Relaxed structures: Na2Ta2O3S3

In Na2Ta2O3S3, every Ta atom was replaced by V, Nb or Sb. Each began in the structure of Na2Ta2O3S3, and the atoms and the lattice relaxed within its symmetry.

Na2V2O3S3 (R3), held on the lattice of Na2Ta2O3S3, spin-polarized, relaxed in PBE:
{"group": "R3", "cell": {"a": 6.077, "c": 15.716}, "sites": [["Na", "3a", 0, 0, 0.2536], ["Na", "3a", 0, 0, 0.7573], ["O", "9b", 0.1706, 0.3415, 0.0892], ["S", "9b", 0.0021, 0.5012, 0.2579], ["V", "3a", 0, 0, 0.0404], ["V", "3a", 0, 0, 0.4637]]}
